Relaxed structures: TaCo3

Films of TaCo3 with (0001) faces were cut to different thicknesses. Each has the bulk's composition, and bare surfaces. The in-plane lattice was held at the bulk's, and all atoms relaxed.

TaCo3 (R-3m), relaxed in PBEsol (VASP):
{"group": "R-3m", "cell": {"a": 5.089, "c": 18.501}, "sites": [["Co", "9e", 0, 0.5, 0], ["Co", "18h", 0.0189, 0.5095, 0.2232], ["Ta", "3a", 0, 0, 0], ["Ta", "6c", 0, 0, 0.2187]]}

The (0001) surface of TaCo3 (R-3m), 4.1 Å film, spin-polarized, relaxed in PBEsol (VASP):
8
Lattice="5.0892 0 0 -2.5446 4.4073 0 0 0 15.0925" pbc="T T F"
Co 0 1.486 6.551
Ta 2.545 1.469 6.619
Co -1.257 3.664 6.551
Co 1.257 3.664 6.551
Ta 0 0 8.474
Co -1.257 2.212 8.542
Co 1.257 2.212 8.542
Co 0 4.39 8.542

The (0001) surface of TaCo3 (R-3m), 10.3 Å film, spin-polarized, relaxed in PBEsol (VASP):
20
Lattice="5.0892 0 0 -2.5446 4.4073 0 0 0 21.2592" pbc="T T F"
Co 0 1.492 6.51
Co -1.252 3.661 6.51
Co 1.252 3.661 6.51
Ta 2.545 1.469 6.632
Ta 0 0 8.544
Co -1.219 2.234 8.55
Co 1.219 2.234 8.55
Co 0 4.346 8.55
Co 0 1.469 10.63
Ta 2.545 1.469 10.63
Co -1.272 3.673 10.63
Co 1.272 3.673 10.63
Co 1.219 0.704 12.709
Co 3.87 0.704 12.709
Ta 0 2.938 12.715
Co 2.545 2.999 12.709
Ta 2.545 1.469 14.627
Co 0 1.446 14.749
Co -1.292 3.684 14.749
Co 1.292 3.684 14.749

The (0001) surface of TaCo3 (R-3m), 16.4 Å film, spin-polarized, relaxed in PBEsol (VASP):
32
Lattice="5.0892 0 0 -2.5446 4.4073 0 0 0 27.426" pbc="T T F"
Co 0 1.493 6.517
Co -1.252 3.661 6.517
Co 1.252 3.661 6.517
Ta 2.545 1.469 6.646
Ta 0 0 8.541
Co -1.215 2.237 8.563
Co 1.215 2.237 8.563
Co 0 4.341 8.563
Co 0 1.478 10.627
Ta 2.545 1.469 10.642
Co -1.265 3.668 10.627
Co 1.265 3.668 10.627
Co 1.199 0.692 12.669
Co 3.891 0.692 12.669
Co 2.545 3.023 12.669
Ta 0 2.938 12.752
Ta 2.545 1.469 14.674
Co 0 1.384 14.757
Co -1.346 3.715 14.757
Co 1.346 3.715 14.757
Co 1.28 0.739 16.799
Co 3.809 0.739 16.799
Ta 0 2.938 16.784
Co 2.545 2.93 16.799
Ta 0 0 18.885
Co 2.545 0.066 18.863
Co 1.33 2.17 18.863
Co 3.759 2.17 18.863
Ta 0 2.938 20.78
Co 1.293 0.746 20.909
Co 3.797 0.746 20.909
Co 2.545 2.915 20.909
